Relaxed structures from a DFT study of Si on Ga's site in GaSb (F-43m)

They can include metastable forms, forms that only their symmetry keeps from distorting, and reference structures, such as a clean host or a free molecule. Many lattices were held, and may come from another functional.

A supercell with the defect (31 Ga, 32 Sb and 1 Si atoms, charge +1), relaxed in r2SCAN:
64
Lattice="0 12.2716 0 -12.2716 0 0 0 0 12.2716" pbc="T T T"
Ga -6.137 -0.001 0.001
Si -0.002 0.002 -0.001
Ga -3.071 3.071 0.031
Ga -6.136 6.135 0
Ga -0.002 6.135 0.002
Ga -9.203 9.202 0.031
Sb -10.755 1.52 1.517
Sb -4.613 1.536 1.537
Sb -7.676 4.594 1.534
Sb -1.538 4.615 1.538
Sb -10.735 7.658 1.536
Sb -4.594 7.679 1.535
Sb -7.658 10.736 1.536
Sb -1.516 10.754 1.516
Ga -3.07 0.028 3.07
Ga -6.14 3.072 3.073
Ga -0.031 3.07 3.071
Ga -9.199 6.131 3.073
Ga -3.075 6.141 3.075
Ga -12.241 9.202 3.07
Ga -6.133 9.198 3.074
Ga -9.203 12.243 3.07
Sb -7.677 1.535 4.593
Sb -1.537 1.537 4.614
Sb -10.734 4.593 4.594
Sb -4.604 4.605 4.604
Sb -7.668 7.669 4.603
Sb -1.534 7.679 4.594
Sb -10.736 10.738 4.613
Sb -4.592 10.735 4.594
Ga -0.002 0 6.137
Ga -9.198 3.071 6.133
Ga -3.075 3.073 6.14
Ga -6.138 6.135 6.137
Ga 0.001 6.135 6.135
Ga -9.2 9.199 6.14
Ga -3.073 9.197 6.133
Ga -6.136 12.27 6.135
Sb -10.735 1.536 7.658
Sb -4.595 1.536 7.676
Sb -7.668 4.604 7.669
Sb -1.534 4.594 7.676
Sb -10.736 7.679 7.678
Sb -4.603 7.668 7.668
Sb -7.677 10.737 7.677
Sb -1.536 10.735 7.659
Ga -9.202 0.028 9.202
Ga -12.241 3.071 9.201
Ga -6.133 3.072 9.199
Ga -9.199 6.141 9.2
Ga -3.073 6.13 9.198
Ga -6.14 9.199 9.199
Ga -0.031 9.201 9.204
Ga -3.071 12.242 9.201
Sb -7.658 1.536 10.735
Sb -10.735 4.616 10.736
Sb -4.594 4.594 10.735
Sb -7.677 7.68 10.737
Sb -1.537 7.657 10.735
Sb -4.613 10.736 10.735
Sb -1.519 1.521 10.751
Sb -10.754 10.755 10.755
Ga -9.202 3.07 12.242
Ga -3.071 9.201 12.242

A supercell with the defect (107 Ga, 108 Sb and 1 Si atoms, charge +1), relaxed in r2SCAN:
216
Lattice="0 18.4074 0 -18.4074 0 0 0 0 18.4074" pbc="T T T"
Ga -12.261 0.001 -0.001
Ga -6.146 0 0.001
Si -0.002 0.001 0
Ga -9.203 3.07 -0.001
Ga -3.07 3.07 0.032
Ga -6.129 6.129 0.001
Ga 0 6.147 0
Ga -15.337 9.204 -0.001
Ga -3.07 9.204 0
Ga -12.278 12.278 0.001
Ga 0 12.26 0
Ga -15.339 15.338 0.032
Ga -9.204 15.338 0
Sb -16.892 1.519 1.516
Sb -10.735 1.534 1.535
Sb -4.617 1.535 1.538
Sb -13.817 4.59 1.536
Sb -7.671 4.603 1.534
Sb -1.538 4.618 1.538
Sb -16.873 7.672 1.535
Sb -10.741 7.666 1.533
Sb -4.604 7.671 1.534
Sb -13.804 10.736 1.534
Sb -7.668 10.74 1.533
Sb -1.536 10.734 1.536
Sb -16.873 13.79 1.537
Sb -10.737 13.804 1.534
Sb -4.593 13.816 1.538
Sb -13.791 16.871 1.536
Sb -7.673 16.872 1.536
Sb -1.517 16.89 1.517
Ga -9.204 0 3.07
Ga -3.071 0.029 3.071
Ga -12.27 3.066 3.066
Ga -6.145 3.076 3.076
Ga -0.033 3.07 3.07
Ga -15.341 6.137 3.066
Ga -9.205 6.138 3.068
Ga -3.077 6.146 3.077
Ga -12.269 9.202 3.067
Ga -6.138 9.205 3.068
Ga 0 9.204 3.07
Ga -15.332 12.263 3.075
Ga -9.203 12.27 3.068
Ga -3.067 12.27 3.067
Ga -18.377 15.337 3.07
Ga -12.263 15.332 3.075
Ga -6.139 15.341 3.067
Ga -15.34 18.377 3.068
Sb -13.818 1.536 4.59
Sb -7.672 1.533 4.604
Sb -1.539 1.535 4.618
Sb -16.871 4.589 4.591
Sb -10.739 4.601 4.601
Sb -4.605 4.604 4.605
Sb -13.806 7.668 4.601
Sb -7.671 7.67 4.603
Sb -1.534 7.671 4.604
Sb -16.874 10.736 4.604
Sb -10.738 10.736 4.602
Sb -4.602 10.737 4.602
Sb -13.804 13.803 4.604
Sb -7.67 13.804 4.603
Sb -1.538 13.816 4.593
Sb -16.873 16.871 4.617
Sb -10.737 16.873 4.604
Sb -4.592 16.868 4.593
Ga -12.278 -0.001 6.129
Ga -6.13 0.002 6.13
Ga -0.001 0.001 6.146
Ga -15.34 3.066 6.137
Ga -9.205 3.069 6.137
Ga -3.077 3.076 6.145
Ga -12.27 6.137 6.135
Ga -6.139 6.139 6.138
Ga -0.001 6.13 6.129
Ga -15.338 9.202 6.137
Ga -9.203 9.204 6.136
Ga -3.068 9.205 6.138
Ga -18.405 12.278 6.13
Ga -12.269 12.269 6.138
Ga -6.136 12.271 6.136
Ga -15.332 15.333 6.143
Ga -9.202 15.339 6.137
Ga -3.066 15.34 6.139
Sb -16.873 1.534 7.672
Sb -10.741 1.532 7.667
Sb -4.604 1.533 7.672
Sb -13.806 4.601 7.668
Sb -7.671 4.602 7.671
Sb -1.534 4.603 7.672
Sb -16.874 7.666 7.667
Sb -10.738 7.669 7.67
Sb -4.602 7.67 7.671
Sb -13.805 10.736 7.671
Sb -7.67 10.737 7.67
Sb -1.533 10.74 7.668
Sb -16.874 13.804 7.672
Sb -10.738 13.805 7.671
Sb -4.602 13.804 7.67
Sb -13.805 16.873 7.671
Sb -7.667 16.873 7.668
Sb -1.535 16.872 7.673
Ga -15.338 0 9.203
Ga -9.203 0.001 9.203
Ga -3.07 0 9.204
Ga -12.269 3.069 9.202
Ga -6.138 3.069 9.205
Ga 0.001 3.07 9.203
Ga -15.337 6.138 9.201
Ga -9.203 6.138 9.203
Ga -3.068 6.138 9.205
Ga -18.405 9.204 9.203
Ga -12.27 9.204 9.203
Ga -6.136 9.204 9.203
Ga -15.338 12.271 9.205
Ga -9.203 12.271 9.203
Ga -3.068 12.27 9.202
Ga -12.27 15.34 9.205
Ga -6.137 15.339 9.202
Ga 0.001 15.338 9.204
Sb -13.804 1.534 10.736
Sb -7.667 1.533 10.741
Sb -1.534 1.534 10.736
Sb -16.873 4.603 10.736
Sb -10.737 4.602 10.737
Sb -4.601 4.601 10.739
Sb -13.805 7.671 10.737
Sb -7.67 7.669 10.738
Sb -1.533 7.666 10.741
Sb -16.874 10.741 10.741
Sb -10.738 10.737 10.738
Sb -4.602 10.736 10.738
Sb -13.806 13.806 10.739
Sb -7.671 13.805 10.738
Sb -1.534 13.804 10.737
Sb -16.873 16.872 10.736
Sb -10.741 16.875 10.741
Sb -4.604 16.873 10.737
Ga -12.277 0.003 12.277
Ga -6.129 -0.001 12.277
Ga 0.001 0 12.262
Ga -15.33 3.076 12.262
Ga -9.202 3.069 12.269
Ga -3.066 3.066 12.269
Ga -18.404 6.131 12.276
Ga -12.268 6.139 12.268
Ga -6.135 6.137 12.27
Ga -15.338 9.206 12.269
Ga -9.203 9.204 12.27
Ga -3.067 9.202 12.269
Ga -12.271 12.272 12.27
Ga -6.138 12.269 12.269
Ga -0.002 12.278 12.278
Ga -15.341 15.342 12.27
Ga -9.205 15.34 12.269
Ga -3.075 15.332 12.263
Sb -16.87 1.537 13.791
Sb -10.736 1.533 13.804
Sb -4.591 1.536 13.817
Sb -13.803 4.604 13.803
Sb -7.668 4.601 13.806
Sb -1.537 4.591 13.815
Sb -16.873 7.672 13.804
Sb -10.737 7.671 13.805
Sb -4.601 7.668 13.806
Sb -13.806 10.74 13.807
Sb -7.671 10.736 13.806
Sb -1.534 10.735 13.805
Sb -16.873 13.818 13.817
Sb -10.739 13.806 13.806
Sb -4.604 13.803 13.804
Sb -13.817 16.871 13.817
Sb -7.671 16.873 13.805
Sb -1.537 16.871 13.792
Ga -15.337 0.032 15.337
Ga -9.203 0.001 15.337
Ga -18.375 3.073 15.336
Ga -12.262 3.077 15.331
Ga -6.137 3.066 15.34
Ga -15.33 6.146 15.331
Ga -9.202 6.138 15.338
Ga -3.065 6.138 15.341
Ga -12.269 9.206 15.338
Ga -6.137 9.202 15.338
Ga 0.001 9.204 15.337
Ga -15.341 12.273 15.341
Ga -9.205 12.27 15.338
Ga -3.076 12.263 15.331
Ga -12.269 15.342 15.341
Ga -6.144 15.332 15.332
Ga -0.032 15.338 15.339
Ga -3.07 18.377 15.338
Sb -13.791 1.537 16.87
Sb -7.672 1.534 16.873
Sb -1.516 1.52 16.889
Sb -16.871 4.619 16.871
Sb -10.736 4.603 16.874
Sb -4.591 4.59 16.871
Sb -13.804 7.672 16.874
Sb -7.667 7.666 16.874
Sb -1.535 7.672 16.873
Sb -16.872 10.735 16.873
Sb -10.741 10.741 16.875
Sb -4.604 10.735 16.874
Sb -13.817 13.818 16.872
Sb -7.672 13.804 16.874
Sb -1.537 13.789 16.872
Sb -16.891 16.892 16.891
Sb -10.735 16.873 16.873
Sb -4.617 16.87 16.873
Ga -15.337 3.071 18.375
Ga -12.277 6.13 18.404
Ga -9.203 9.204 18.405
Ga -6.13 12.277 18.405
Ga -3.07 15.337 18.377

A supercell with the defect (31 Ga, 32 Sb and 1 Si atoms, charge +1), relaxed in HSE06 with r2SCAN's correction to the forces for the k-mesh:
64
Lattice="0 12.2056 0 -12.2056 0 0 0 0 12.2056" pbc="T T T"
Ga -6.103 0 -0.001
Si -0.001 0.001 0
Ga -3.055 3.055 0.028
Ga -6.103 6.103 0.001
Ga 0 6.104 0
Ga -9.152 9.152 0.028
Sb -10.697 1.508 1.509
Sb -4.586 1.528 1.527
Sb -7.635 4.571 1.527
Sb -1.527 4.588 1.527
Sb -10.678 7.62 1.527
Sb -4.57 7.635 1.528
Sb -7.619 10.679 1.527
Sb -1.508 10.697 1.508
Ga -3.054 0.027 3.053
Ga -6.106 3.055 3.056
Ga -0.028 3.055 3.054
Ga -9.151 6.1 3.056
Ga -3.056 6.105 3.056
Ga -12.179 9.151 3.054
Ga -6.101 9.15 3.056
Ga -9.151 12.178 3.055
Sb -7.635 1.528 4.571
Sb -1.527 1.527 4.585
Sb -10.679 4.572 4.571
Sb -4.578 4.578 4.578
Sb -7.627 7.628 4.579
Sb -1.528 7.635 4.571
Sb -10.678 10.678 4.586
Sb -4.57 10.679 4.57
Ga -6.103 0.001 6.103
Ga 0 0 6.102
Ga -9.152 3.055 6.101
Ga -3.056 3.055 6.106
Ga -6.103 6.102 6.103
Ga -0.001 6.103 6.104
Ga -9.15 9.15 6.106
Ga -3.056 9.151 6.101
Sb -10.679 1.527 7.62
Sb -4.571 1.528 7.636
Sb -7.627 4.579 7.626
Sb -1.528 4.571 7.635
Sb -10.678 7.635 7.635
Sb -4.579 7.628 7.627
Sb -7.635 10.679 7.635
Sb -1.527 10.679 7.619
Ga -9.152 0.028 9.152
Ga -12.179 3.054 9.152
Ga -6.102 3.055 9.151
Ga -9.15 6.104 9.151
Ga -3.056 6.101 9.15
Ga -6.106 9.15 9.15
Ga -0.028 9.152 9.152
Ga -3.054 12.177 9.152
Sb -7.62 1.528 10.679
Sb -1.51 1.509 10.697
Sb -10.679 4.586 10.679
Sb -4.572 4.572 10.678
Sb -7.635 7.635 10.678
Sb -1.527 7.62 10.678
Sb -10.698 10.699 10.698
Sb -4.586 10.678 10.678
Ga -9.152 3.054 12.179
Ga -3.055 9.151 12.178

A supercell with the defect (31 Ga, 32 Sb and 1 Si atoms, charge +1), relaxed in PBEsol with r2SCAN's correction to the forces for the k-mesh:
64
Lattice="0 12.2541 0 -12.2541 0 0 0 0 12.2541" pbc="T T T"
Ga -6.128 -0.001 0
Si -0.002 0.006 -0.001
Ga -3.067 3.065 0.03
Ga -0.001 6.126 0.001
Ga -9.192 9.19 0.03
Sb -10.738 1.518 1.517
Sb -4.607 1.533 1.534
Sb -7.663 4.59 1.532
Sb -1.535 4.607 1.535
Sb -10.721 7.646 1.534
Sb -4.587 7.667 1.533
Sb -7.647 10.72 1.534
Sb -1.512 10.742 1.512
Ga -3.065 0.026 3.064
Ga -6.131 3.068 3.069
Ga -0.03 3.065 3.066
Ga -9.185 6.122 3.069
Ga -3.07 6.13 3.069
Ga -12.226 9.189 3.064
Ga -6.125 9.185 3.069
Ga -9.19 12.225 3.065
Sb -7.666 1.533 4.587
Sb -1.535 1.533 4.606
Sb -10.72 4.587 4.588
Sb -4.597 4.597 4.597
Sb -7.658 7.657 4.597
Sb -1.533 7.667 4.587
Sb -10.721 10.72 4.606
Sb -4.587 10.72 4.588
Ga -6.127 -0.001 6.126
Ga -0.001 0 6.128
Ga -9.186 3.067 6.125
Ga -3.069 3.067 6.131
Ga -12.253 6.128 6.126
Ga -6.128 6.126 6.128
Ga -9.187 9.186 6.131
Ga -3.068 9.184 6.125
Sb -10.72 1.533 7.648
Sb -1.533 10.72 7.648
Sb -4.588 1.533 7.666
Sb -7.657 4.597 7.658
Sb -1.532 4.589 7.663
Sb -10.721 7.668 7.667
Sb -4.597 7.657 7.658
Sb -7.666 10.722 7.666
Ga -9.19 0.026 9.191
Ga -12.226 3.067 9.188
Ga -6.125 3.067 9.186
Ga -9.186 6.131 9.186
Ga -3.068 6.123 9.186
Ga -6.13 9.186 9.186
Ga -0.029 9.189 9.192
Ga -3.066 12.225 9.189
Sb -7.648 1.534 10.721
Sb -1.518 1.519 10.735
Sb -10.72 4.608 10.721
Sb -4.588 4.588 10.72
Sb -1.534 7.647 10.721
Sb -7.667 7.67 10.721
Sb -10.741 10.741 10.742
Sb -4.606 10.72 10.721
Ga -9.189 3.066 12.227
Ga -3.064 9.19 12.227
Ga -6.126 6.129 12.252
